Nb2TaMo (Pmmm)

Nb2TaMo was modelled from Nb2WMo (Pmmm; itself made from Mo by substitution) by replacing W by Ta.

The geometry is from r2SCAN (VASP, 450 eV cutoff) under symmetry constraints. Values from PBEsol (VASP) follow a separate relaxation.

Computing times, on virtual CPUs of a shared Intel Xeon server
Method | k-points | One run
r2SCAN (VASP) | 11×8×8 | 3.4 min on 1 CPU
PBEsol (VASP) | 11×8×8 | 91 s on 1 CPU
LAK (VASP) | 11×8×8 | 3.6 min on 1 CPU
HSE06 (VASP) | 10×8×8 | 21 min on 16 CPUs
One run is the wall time to compute the 4-atom cell from scratch, at fixed geometry with those k-points, plus any analysis of its bands, orbitals and charges, which differs between methods. HSE06 (VASP) takes its exact exchange from every second k-point along each axis.

The thermal expansion is from quasi-harmonic theory to first order, for the perfect crystal. Against 74 measured crystals, r2SCAN's mean coefficient was typically 10% off, and one time in ten 30% or more. PBEsol's was no worse, at 9% and 21%. The phonons were computed in supercells, with k-meshes of their own and a smearing of 0.3 eV. The learned potential's expansion is only a rough guide: typically 10% off PBEsol's, and at times a third or more. A metal's electrons add a small part, which the learned potential leaves out. The heat capacity is that of harmonic phonons and any free electrons at the static lattice, with the work of expansion. Against 65 measured crystals, the heat capacity in r2SCAN or PBEsol was typically 1.5% off, and one time in ten 5% or more.

Property | Method and value
Formation energy (eV/atom) | r2SCAN gives −0.067, PBEsol gives −0.068
Volume per atom (Å³) | r2SCAN gives 17.32, PBEsol gives 16.88
Mean linear thermal expansion coefficient at 300 K (10⁻⁶/K) | r2SCAN gives 6.57, PBEsol gives 6.42
Heat capacity at constant pressure at 300 K (J/(K·mol of atoms)) | r2SCAN gives 24.6, PBEsol gives 24.6

It has no band gap in r2SCAN. It has none in HSE06 either. VdW-DF2 in the program VASP disagrees on the volume per atom, giving 18.54 Å³.

At 0 K, r2SCAN finds no imaginary vibration at the zone centre.

The crystal is orthorhombic (Pmmm). Its primitive cell in JSON:
{"lattice_angstrom": [[3.2685, 0.0, 0.0], [0.0, 4.6931, 0.0], [0.0, 0.0, 4.5169]], "species": ["Nb", "Nb", "Mo", "Ta"], "fractional": [[0.0, 0.0, 0.0], [0.5, 0.0, 0.5], [0.5, 0.5, 0.0], [0.0, 0.5, 0.5]]}